Relaxed structures: HfZrSi2

Films of HfZrSi2 were cut with (001), (010) or (100) faces. Each has the bulk's composition, and bare surfaces. Indices refer to the conventional cell of the ordered crystal (P21/c). The in-plane lattice was held at the bulk's, and all atoms relaxed.

The (001) surface of HfZrSi2 (P21/c), 12.2 Å film, relaxed in PBEsol:
32
Lattice="6.4523 0 0 0 6.8824 0 0 0 24.476" pbc="T T F"
Zr 3.647 2.959 6.724
Hf 0.417 3.919 6.813
Si 1.584 1.418 7.214
Si 4.808 5.486 7.184
Si 5.753 1.851 7.875
Si 2.552 5.024 7.871
Hf 3.632 0.516 8.824
Zr 0.412 6.359 8.829
Zr 4.721 3.937 9.546
Hf 1.492 2.948 9.554
Si 5.839 1.447 10.352
Si 2.631 5.432 10.358
Si 3.584 2.018 11.053
Si 0.364 4.865 11.063
Zr 1.482 0.512 11.838
Hf 4.706 6.374 11.841
Zr 5.782 2.929 12.638
Hf 2.559 3.95 12.635
Si 3.681 1.423 13.423
Si 0.448 5.458 13.413
Si 1.425 1.994 14.124
Si 4.633 4.892 14.118
Hf 5.773 0.493 14.922
Zr 2.544 6.387 14.93
Zr 0.4 3.965 15.647
Hf 3.632 2.925 15.651
Si 1.512 1.591 16.601
Si 4.713 5.299 16.605
Si 5.68 2.023 17.262
Si 2.456 4.838 17.292
Hf 0.395 6.405 17.663
Zr 3.617 0.482 17.752

The (010) surface of HfZrSi2 (P21/c), 13.8 Å film, relaxed in PBEsol:
32
Lattice="6.4526 0 0 -2.0549 6.1164 0 0 0 25.7436" pbc="T T F"
Hf 3.835 1.877 6.827
Zr -0.414 4.942 6.752
Si 5.916 0.378 7.235
Si 1.675 3.442 7.247
Si 1.645 1.123 7.99
Si 3.852 4.203 7.99
Zr -0.517 2.69 8.92
Hf 1.684 5.749 8.923
Zr 2.721 2.68 9.933
Hf -1.528 5.74 9.937
Si 4.907 1.112 10.852
Si 0.642 4.178 10.851
Si 2.624 0.435 11.442
Si 4.83 3.484 11.443
Hf 0.554 1.919 12.354
Zr 2.754 4.98 12.353
Hf 3.781 1.919 13.39
Zr -0.472 4.98 13.391
Si 5.85 0.435 14.301
Si 1.604 3.484 14.301
Si 1.68 1.112 14.891
Si 3.868 4.178 14.892
Zr -0.505 2.68 15.811
Hf 1.698 5.74 15.806
Zr 2.71 2.69 16.823
Hf -1.543 5.749 16.821
Si 4.871 1.123 17.753
Si 0.626 4.203 17.754
Si 2.69 0.378 18.509
Si 4.902 3.442 18.496
Hf 0.609 1.877 18.917
Zr 2.812 4.942 18.991

The (100) surface of HfZrSi2 (P21/c), 12.2 Å film, relaxed in PBEsol:
32
Lattice="6.4526 0 0 0 6.8824 0 0 0 24.5471" pbc="T T F"
Si 5.941 1.474 6.59
Si 2.715 5.409 6.59
Zr 1.653 2.974 7.381
Zr 4.879 3.908 7.381
Hf 3.869 0.507 8.09
Hf 0.643 6.375 8.09
Si 5.957 2.001 8.898
Si 2.731 4.881 8.898
Si 1.791 1.416 9.539
Si 5.018 5.467 9.539
Hf 3.881 2.928 10.352
Hf 0.654 3.955 10.352
Zr 6.044 0.503 11.131
Zr 2.818 6.379 11.131
Si 1.684 2.011 11.92
Si 4.91 4.872 11.92
Si 3.957 1.43 12.627
Si 0.731 5.452 12.627
Zr 6.049 2.938 13.416
Zr 2.823 3.945 13.416
Hf 1.761 0.513 14.195
Hf 4.987 6.369 14.195
Si 3.85 2.026 15.009
Si 0.624 4.857 15.009
Si 6.137 1.44 15.649
Si 2.911 5.443 15.649
Hf 1.772 2.934 16.457
Hf 4.999 3.949 16.457
Zr 3.988 0.467 17.166
Zr 0.762 6.416 17.166
Si 6.152 1.968 17.957
Si 2.926 4.915 17.957
